Relaxed structures: Sr2SbBr

The outermost plane of Sb on both faces of a (001) film of Sr2SbBr was replaced by P, As or Bi. The film has 12 atoms in its cell. They relaxed, at the in-plane lattice that an earlier step gave it.

A (001) film of Sr2SbBr, about 10 Å thick ({100} on the underlying cubic axes), relaxed in PBEsol (our DFT code):
12
Lattice="6.473 0 0 0 6.473 0 0 0 19.8987" pbc="T T F"
Sb 0 0 6.418
Sr 3.236 0 6.659
Sr 0 3.236 6.774
Br 3.236 3.236 6.863
Sr 0 0 9.708
Br 3.236 0 9.949
Sb 0 3.236 9.949
Sr 3.236 3.236 10.191
Br 0 0 13.036
Sr 0 3.236 13.125
Sr 3.236 0 13.24
Sb 3.236 3.236 13.481

A (001) film of Sr2SbBr, about 10 Å thick ({100} on the underlying cubic axes), relaxed in r2SCAN (VASP):
12
Lattice="6.473 0 0 0 6.473 0 0 0 19.8987" pbc="T T F"
Sb 0 0 6.301
Sr 3.236 0 6.54
Sr 0 3.236 6.721
Br 3.236 3.236 6.827
Sr 0 0 9.652
Br 3.236 0 9.949
Sb 0 3.236 9.949
Sr 3.236 3.236 10.247
Br 0 0 13.071
Sr 0 3.236 13.177
Sr 3.236 0 13.358
Sb 3.236 3.236 13.598

A (001) film of Sr2SbBr, about 10 Å thick ({100} on the underlying cubic axes), with P for the outermost Sb, relaxed in PBEsol (our DFT code):
12
Lattice="6.473 0 0 0 6.473 0 0 0 20.0617" pbc="T T F"
P 0 0 6.749
Sr 3.236 0 6.799
Br 3.236 3.236 6.808
Sr 0 3.236 6.871
Sr 0 0 9.671
Br 3.236 0 10.031
Sb 0 3.236 10.031
Sr 3.236 3.236 10.391
Sr 0 3.236 13.191
Br 0 0 13.254
Sr 3.236 0 13.262
P 3.236 3.236 13.313

A (001) film of Sr2SbBr, about 10 Å thick ({100} on the underlying cubic axes), with P for the outermost Sb, relaxed in r2SCAN (VASP):
12
Lattice="6.473 0 0 0 6.473 0 0 0 20.0617" pbc="T T F"
P 0 0 6.657
Sr 3.236 0 6.686
Br 3.236 3.236 6.683
Sr 0 3.236 6.81
Sr 0 0 9.609
Br 3.236 0 10.031
Sb 0 3.236 10.031
Sr 3.236 3.236 10.453
Sr 0 3.236 13.251
Br 0 0 13.379
Sr 3.236 0 13.376
P 3.236 3.236 13.404

A (001) film of Sr2SbBr, about 10 Å thick ({100} on the underlying cubic axes), with As for the outermost Sb, relaxed in PBEsol (our DFT code):
12
Lattice="6.473 0 0 0 6.473 0 0 0 20.0617" pbc="T T F"
As 0 0 6.692
Sr 3.236 0 6.784
Sr 0 3.236 6.866
Br 3.236 3.236 6.853
Sr 0 0 9.718
Br 3.236 0 10.031
Sb 0 3.236 10.031
Sr 3.236 3.236 10.343
Br 0 0 13.209
Sr 0 3.236 13.196
Sr 3.236 0 13.277
As 3.236 3.236 13.369

A (001) film of Sr2SbBr, about 10 Å thick ({100} on the underlying cubic axes), with As for the outermost Sb, relaxed in r2SCAN (VASP):
12
Lattice="6.473 0 0 0 6.473 0 0 0 20.0617" pbc="T T F"
As 0 0 6.601
Sr 3.236 0 6.673
Sr 0 3.236 6.809
Br 3.236 3.236 6.761
Sr 0 0 9.658
Br 3.236 0 10.031
Sb 0 3.236 10.031
Sr 3.236 3.236 10.404
Br 0 0 13.301
Sr 0 3.236 13.252
Sr 3.236 0 13.389
As 3.236 3.236 13.461

A (001) film of Sr2SbBr, about 10 Å thick ({100} on the underlying cubic axes), with Bi for the outermost Sb, relaxed in PBEsol (our DFT code):
12
Lattice="6.473 0 0 0 6.473 0 0 0 20.0617" pbc="T T F"
Bi 0 0 6.4
Sr 3.236 0 6.736
Sr 0 3.236 6.854
Br 3.236 3.236 6.977
Sr 0 0 9.792
Br 3.236 0 10.031
Sb 0 3.236 10.031
Sr 3.236 3.236 10.269
Br 0 0 13.085
Sr 0 3.236 13.207
Sr 3.236 0 13.326
Bi 3.236 3.236 13.661

A (001) film of Sr2SbBr, about 10 Å thick ({100} on the underlying cubic axes), with Bi for the outermost Sb, relaxed in r2SCAN (VASP):
12
Lattice="6.473 0 0 0 6.473 0 0 0 20.0617" pbc="T T F"
Bi 0 0 6.283
Sr 3.236 0 6.619
Sr 0 3.236 6.803
Br 3.236 3.236 6.95
Sr 0 0 9.734
Br 3.236 0 10.031
Sb 0 3.236 10.031
Sr 3.236 3.236 10.328
Br 0 0 13.112
Sr 0 3.236 13.259
Sr 3.236 0 13.443
Bi 3.236 3.236 13.779
